Computed properties of CdSn2CuO4 (P4mm)

This crystal was modelled from CdSn2ZnO4 (P4mm; itself made from SnO by substitution) by replacing Zn by Cu.

Method
Structure relaxed by rev-vdW-DF2 in the program VASP.

Computing times, on virtual CPUs of a shared server
Method | k-points | One run
rev-vdW-DF2 (VASP) | 9×9×4 | 2.9 min on 8 CPUs
One run is the wall time to compute the 8-atom cell from scratch, at fixed geometry with those k-points, plus any analysis of its bands, orbitals and charges, which differs between methods.

A machine-learned potential finds that this structure, once disturbed, distorts and gains at least 66 meV per atom. The density of states is a broadened average over interpolated bands, and can be 20% or more from the value at the Fermi level itself. The orbitals' densities at the program's own Fermi level add up to more than the rev-vdW-DF2 density of states. Two such values in three are over 10% too low, and some by half.

Structure
{"space_group": "P4mm (No. 99)", "abc_angstrom": [3.895, 3.895, 8.615], "angles": [90, 90, 90], "sites": [["O", "2c", 0, 0.5, 0.9937], ["O", "2c", 0, 0.5, 0.5346], ["Cu", "1a", 0, 0, 0.5654], ["Cd", "1b", 0.5, 0.5, 0.4108], ["Sn", "1a", 0, 0, 0.1188], ["Sn", "1b", 0.5, 0.5, 0.8485]]}

Properties
Property | rev-vdW-DF2
Formation energy (eV/atom) | −0.998
Volume per atom (Å³) | 16.34
Density of states at E_F (states/eV per atom) | 0.12

It has no band gap in rev-vdW-DF2, and the states at the Fermi level are mainly Cu d and O p.